Relaxed structures: AgSbTe2

One point defect at a time was put into AgSbTe2: Te-on-Ag antisite (site 1 of 2); Te vacancy (next to 3 Ag and 3 Sb); Te vacancy (next to 6 Sb). The perfect cell has 36 atoms. Its lattice was held, and the atoms relaxed.

AgSbTe2 (P-3m1), relaxed in r2SCAN+D3(BJ):
{"group": "P-3m1", "cell": {"a": 4.253, "c": 21.142}, "sites": [["Ag", "1a", 0, 0, 0], ["Ag", "2d", "1/3", "2/3", 0.8541], ["Sb", "1b", 0, 0, 0.5], ["Sb", "2d", "1/3", "2/3", 0.3139], ["Te", "2c", 0, 0, 0.2291], ["Te", "2d", "1/3", "2/3", 0.0779], ["Te", "2d", "1/3", "2/3", 0.5894]]}

A neutral Te-on-Ag antisite (site 1 of 2) in AgSbTe2 (P-3m1), 36-atom cell, relaxed in r2SCAN:
{"group": "P-31m", "cell": {"a": 7.438, "c": 21.239}, "sites": [["Ag", "2c", "1/3", "2/3", 0], ["Ag", "6k", 0, 0.3237, 0.8495], ["Sb", "1b", 0, 0, 0.5], ["Sb", "2d", "1/3", "2/3", 0.5], ["Sb", "6k", 0, 0.3363, 0.3171], ["Te", "1a", 0, 0, 0], ["Te", "2e", 0, 0, 0.237], ["Te", "4h", "1/3", "2/3", 0.2312], ["Te", "6k", 0, 0.3323, 0.5885], ["Te", "6k", 0, 0.3399, 0.0811]]}

A neutral Te-on-Ag antisite (site 1 of 2) in AgSbTe2 (P-3m1), 36-atom cell, relaxed in PBEsol:
{"group": "P-31m", "cell": {"a": 7.262, "c": 21.188}, "sites": [["Ag", "2c", "1/3", "2/3", 0], ["Ag", "6k", 0, 0.3211, 0.8491], ["Sb", "1b", 0, 0, 0.5], ["Sb", "2d", "1/3", "2/3", 0.5], ["Sb", "6k", 0, 0.3387, 0.3154], ["Te", "1a", 0, 0, 0], ["Te", "2e", 0, 0, 0.2325], ["Te", "4h", "1/3", "2/3", 0.2266], ["Te", "6k", 0, 0.3319, 0.5904], ["Te", "6k", 0, 0.3459, 0.0802]]}

A neutral Te vacancy (next to 3 Ag and 3 Sb) in AgSbTe2 (P-3m1), 36-atom cell, relaxed in r2SCAN:
35
Lattice="6.4413 3.7189 0 -6.4413 3.7189 0 0 0 21.2391" pbc="T T T"
Ag -0.014 7.3 0.001
Te -2.332 1.467 1.543
Te 2.304 1.467 1.543
Te -0.014 5.12 1.82
Ag -0.014 0.684 2.808
Ag -4.296 2.527 3.229
Ag 4.269 2.527 3.229
Te -2.377 3.589 5.019
Te 2.349 3.589 5.019
Sb -0.014 7.223 5.396
Sb -4.31 4.932 6.638
Sb 4.282 4.932 6.638
Te -0.014 2.534 8.943
Te -2.125 6.199 8.958
Te 2.098 6.199 8.958
Sb -0.014 7.429 10.636
Sb -2.172 3.694 10.692
Sb 2.145 3.694 10.692
Te -2.176 1.261 12.649
Te 2.149 1.261 12.649
Te -0.014 4.981 12.621
Sb -0.014 2.438 14.603
Sb -2.163 6.153 14.594
Sb 2.136 6.153 14.594
Te -0.014 0.05 16.368
Te -2.149 3.716 16.363
Te 2.122 3.716 16.363
Ag -0.014 4.8 18.172
Ag -4.334 4.907 18.213
Ag 4.306 4.907 18.213
Te -2.119 6.049 19.538
Te 2.092 6.049 19.538
Te -0.014 2.32 19.762
Ag -2.129 3.779 21.233
Ag 2.102 3.779 21.233

A neutral Te vacancy (next to 3 Ag and 3 Sb) in AgSbTe2 (P-3m1), 36-atom cell, relaxed in PBEsol:
35
Lattice="6.2894 3.6312 0 -6.2894 3.6312 0 0 0 21.1879" pbc="T T T"
Ag -2.071 3.7 0.011
Ag 2.045 3.7 0.011
Ag -0.013 7.189 0.073
Te -2.27 1.412 1.564
Te 2.243 1.412 1.564
Te -0.013 4.952 1.8
Ag -0.013 0.65 2.902
Ag -4.185 2.446 3.299
Ag 4.158 2.446 3.299
Te -2.224 3.54 4.958
Te 2.197 3.54 4.958
Sb -0.013 6.806 5.41
Sb -4.221 4.771 6.624
Sb 4.194 4.771 6.624
Te -0.013 2.448 8.804
Te -2.088 6.035 8.808
Te 2.062 6.035 8.808
Sb -2.133 3.598 10.611
Sb 2.106 3.598 10.611
Sb 6.276 3.627 10.554
Te 2.089 1.218 12.585
Te -0.013 4.848 12.59
Te 4.174 4.849 12.585
Sb -0.013 2.4 14.57
Sb -2.103 6.033 14.566
Sb 2.076 6.033 14.566
Te -0.013 0.025 16.405
Te -2.096 3.636 16.4
Te 2.07 3.636 16.4
Ag 2.076 1.205 18.117
Ag -0.013 4.761 18.121
Ag 4.187 4.836 18.117
Te -2.078 5.995 19.563
Te 2.052 5.995 19.563
Te -0.013 2.315 19.71

A neutral Te vacancy (next to 6 Sb) in AgSbTe2 (P-3m1), 36-atom cell, relaxed in r2SCAN:
35
Lattice="6.4413 3.7189 0 -6.4413 3.7189 0 0 0 21.2391" pbc="T T T"
Ag -6.386 3.729 0.043
Ag -2.113 3.742 0.041
Ag 2.18 3.767 0.043
Te -1.711 1.471 1.725
Te 2.562 1.507 1.725
Te 0.431 5.211 1.745
Ag -4.019 2.642 3.238
Ag 0.271 2.634 3.252
Ag 4.561 2.642 3.252
Te -6.41 3.736 5.088
Te -2.189 3.698 5.071
Te 2.174 3.743 5.088
Sb -1.975 1.335 6.888
Sb 2.313 1.346 6.888
Sb 0.301 5.136 6.957
Sb -4.203 2.535 8.806
Te -0.004 2.499 8.847
Te -2.135 6.19 8.847
Sb -6.241 3.79 10.573
Sb 2.306 3.862 10.573
Te -2.188 1.264 12.52
Te -4.297 4.916 12.52
Te 0.031 4.98 12.577
Sb 2.061 6.152 14.353
Sb -0.003 2.467 14.492
Sb 4.279 2.488 14.492
Te 2.112 3.66 16.264
Te 6.369 3.723 16.264
Te -2.09 3.755 16.3
Ag 2.006 1.169 18.094
Ag -0.172 4.862 18.128
Ag 4.16 4.876 18.094
Te 1.889 6.053 19.574
Te -0.239 2.306 19.661
Te 4.022 2.365 19.661

A neutral Te vacancy (next to 6 Sb) in AgSbTe2 (P-3m1), 36-atom cell, relaxed in PBEsol:
35
Lattice="6.2894 3.6312 0 -6.2894 3.6312 0 0 0 21.1879" pbc="T T T"
Ag 0.06 0.034 0.053
Ag -2.038 3.668 0.054
Ag 2.153 3.671 0.053
Te -1.904 1.301 1.694
Te 2.268 1.337 1.694
Te 0.18 4.949 1.701
Ag -4.085 2.487 3.238
Ag 0.101 2.489 3.266
Ag -1.99 6.111 3.266
Te -2.135 3.612 4.941
Te -6.255 3.649 4.959
Te 2.126 3.657 4.959
Sb -2.025 1.245 6.821
Sb 2.159 1.26 6.821
Sb 0.214 4.968 6.902
Sb -4.107 2.473 8.746
Te 0.005 2.456 8.776
Te -2.066 6.044 8.776
Sb -6.16 3.659 10.574
Sb 2.182 3.734 10.574
Te -2.081 1.243 12.535
Te -4.159 4.844 12.535
Te 0.026 4.86 12.544
Sb -4.191 2.425 14.426
Sb 0.058 2.43 14.468
Sb 4.227 2.472 14.468
Te 0.008 0.013 16.337
Te 2.109 3.636 16.337
Te -2.057 3.657 16.348
Ag -2.091 1.224 18.044
Ag -4.181 4.845 18.044
Ag 0.002 4.846 18.062
Te -0.02 2.391 19.617
Te 4.155 2.423 19.617
Te 2.066 6.038 19.614

A neutral Te vacancy (next to 6 Sb) in AgSbTe2 (P-3m1), 36-atom cell, relaxed in r2SCAN+D3(BJ):
35
Lattice="6.3789 3.6829 0 -6.3789 3.6829 0 0 0 21.1421" pbc="T T T"
Ag -6.324 3.704 0.046
Ag -2.085 3.71 0.039
Ag 2.169 3.725 0.046
Te -1.774 1.414 1.717
Te 2.461 1.444 1.717
Te 0.34 5.11 1.723
Ag -4.041 2.581 3.227
Ag 0.21 2.58 3.251
Ag 4.463 2.579 3.251
Te 0.032 0.018 5.042
Te -2.173 3.659 5.031
Te 2.155 3.707 5.042
Sb -1.984 1.305 6.851
Sb 2.262 1.317 6.851
Sb 0.278 5.074 6.928
Sb -4.157 2.514 8.767
Te -0.019 2.492 8.814
Te -2.107 6.108 8.814
Sb -6.203 3.742 10.534
Sb 2.263 3.811 10.534
Te -2.148 1.268 12.462
Te -4.232 4.877 12.462
Te 0.007 4.918 12.503
Sb 2.066 6.107 14.316
Sb 0.021 2.452 14.413
Sb 4.257 2.481 14.413
Te 2.098 3.649 16.213
Te -2.092 3.706 16.224
Te 6.332 3.681 16.213
Ag 2.046 1.182 18.003
Ag -0.107 4.852 18.034
Ag 4.17 4.869 18.003
Te 1.958 6.044 19.517
Te -0.155 2.336 19.565
Te 4.069 2.386 19.565
